Relaxed structures: Ta3Mn

In Ta3Mn, one Ta atom in 24 (13-fold site) was replaced by V, Zr or Hf. All runs used one cell of 32 atoms, in which the atoms and the lattice relaxed.

Ta3Mn (P4/mmm), relaxed in r2SCAN:
{"group": "P4/mmm", "cell": {"a": 3.125, "c": 6.617}, "sites": [["Mn", "1b", 0, 0, 0.5], ["Ta", "1a", 0, 0, 0], ["Ta", "2h", 0.5, 0.5, 0.2731]]}

Ta3Mn (P4/mmm), relaxed in PBEsol:
{"group": "P4/mmm", "cell": {"a": 3.117, "c": 6.507}, "sites": [["Mn", "1b", 0, 0, 0.5], ["Ta", "1a", 0, 0, 0], ["Ta", "2h", 0.5, 0.5, 0.2705]]}

V substituting for Ta (13-fold site) in Ta3Mn (P4/mmm), 1 in 24, relaxed in r2SCAN:
{"group": "I4mm", "cell": {"a": 8.815, "c": 13.196}, "sites": [["Mn", "8d", 0, 0.2476, 0.2489], ["Mn", "8d", 0, 0.2504, 0.7498], ["Ta", "2a", 0, 0, 0.3609], ["Ta", "2a", 0, 0, 0.6358], ["Ta", "2a", 0, 0, 0.8621], ["Ta", "4b", 0, 0.5, 0.1366], ["Ta", "4b", 0, 0.5, 0.3642], ["Ta", "8c", 0.249, 0.249, 0.1369], ["Ta", "8c", 0.2499, 0.2499, 0.8637], ["Ta", "8d", 0, 0.2462, 0.0019], ["Ta", "8d", 0, 0.2504, 0.4997], ["V", "2a", 0, 0, 0.1364]]}

V substituting for Ta (13-fold site) in Ta3Mn (P4/mmm), 1 in 24, relaxed in PBEsol:
{"group": "I4mm", "cell": {"a": 8.791, "c": 12.978}, "sites": [["Mn", "8d", 0, 0.2475, 0.2488], ["Mn", "8d", 0, 0.2504, 0.75], ["Ta", "2a", 0, 0, 0.3616], ["Ta", "2a", 0, 0, 0.6348], ["Ta", "2a", 0, 0, 0.8639], ["Ta", "4b", 0, 0.5, 0.1354], ["Ta", "4b", 0, 0.5, 0.3655], ["Ta", "8c", 0.2489, 0.2489, 0.1356], ["Ta", "8c", 0.2498, 0.2498, 0.865], ["Ta", "8d", 0, 0.2465, 0.002], ["Ta", "8d", 0, 0.2502, 0.4997], ["V", "2a", 0, 0, 0.1341]]}

Zr substituting for Ta (13-fold site) in Ta3Mn (P4/mmm), 1 in 24, relaxed in r2SCAN:
{"group": "I4mm", "cell": {"a": 8.851, "c": 13.291}, "sites": [["Mn", "8d", 0, 0.249, 0.7497], ["Mn", "8d", 0, 0.2547, 0.2519], ["Ta", "2a", 0, 0, 0.3658], ["Ta", "2a", 0, 0, 0.6359], ["Ta", "2a", 0, 0, 0.8621], ["Ta", "4b", 0, 0.5, 0.1364], ["Ta", "4b", 0, 0.5, 0.3625], ["Ta", "8c", 0.2487, 0.2487, 0.6365], ["Ta", "8c", 0.2498, 0.2498, 0.3629], ["Ta", "8d", 0, 0.2505, 0.5002], ["Ta", "8d", 0, 0.251, 0.9986], ["Zr", "2a", 0, 0, 0.1389]]}

Zr substituting for Ta (13-fold site) in Ta3Mn (P4/mmm), 1 in 24, relaxed in PBEsol:
{"group": "I4mm", "cell": {"a": 8.825, "c": 13.068}, "sites": [["Mn", "8d", 0, 0.2491, 0.7497], ["Mn", "8d", 0, 0.2546, 0.2518], ["Ta", "2a", 0, 0, 0.3669], ["Ta", "2a", 0, 0, 0.6348], ["Ta", "2a", 0, 0, 0.8633], ["Ta", "4b", 0, 0.5, 0.1352], ["Ta", "4b", 0, 0.5, 0.364], ["Ta", "8c", 0.2488, 0.2488, 0.6352], ["Ta", "8c", 0.2497, 0.2497, 0.3643], ["Ta", "8d", 0, 0.2505, 0.5001], ["Ta", "8d", 0, 0.251, 0.9987], ["Zr", "2a", 0, 0, 0.1377]]}

Hf substituting for Ta (13-fold site) in Ta3Mn (P4/mmm), 1 in 24, relaxed in r2SCAN:
{"group": "I4mm", "cell": {"a": 8.842, "c": 13.302}, "sites": [["Hf", "2a", 0, 0, 0.1399], ["Mn", "8d", 0, 0.249, 0.7496], ["Mn", "8d", 0, 0.2542, 0.2519], ["Ta", "2a", 0, 0, 0.3651], ["Ta", "2a", 0, 0, 0.6359], ["Ta", "2a", 0, 0, 0.8618], ["Ta", "4b", 0, 0.5, 0.1365], ["Ta", "4b", 0, 0.5, 0.3624], ["Ta", "8c", 0.2495, 0.2495, 0.6365], ["Ta", "8c", 0.2499, 0.2499, 0.3629], ["Ta", "8d", 0, 0.2503, 0.9987], ["Ta", "8d", 0, 0.2506, 0.5002]]}

Hf substituting for Ta (13-fold site) in Ta3Mn (P4/mmm), 1 in 24, relaxed in PBEsol:
{"group": "I4mm", "cell": {"a": 8.819, "c": 13.07}, "sites": [["Hf", "2a", 0, 0, 0.1385], ["Mn", "8d", 0, 0.2491, 0.7496], ["Mn", "8d", 0, 0.2542, 0.2517], ["Ta", "2a", 0, 0, 0.3665], ["Ta", "2a", 0, 0, 0.6347], ["Ta", "2a", 0, 0, 0.8631], ["Ta", "4b", 0, 0.5, 0.1352], ["Ta", "4b", 0, 0.5, 0.3639], ["Ta", "8c", 0.2496, 0.2496, 0.6352], ["Ta", "8c", 0.2498, 0.2498, 0.3643], ["Ta", "8d", 0, 0.2505, 0.9987], ["Ta", "8d", 0, 0.2506, 0.5002]]}
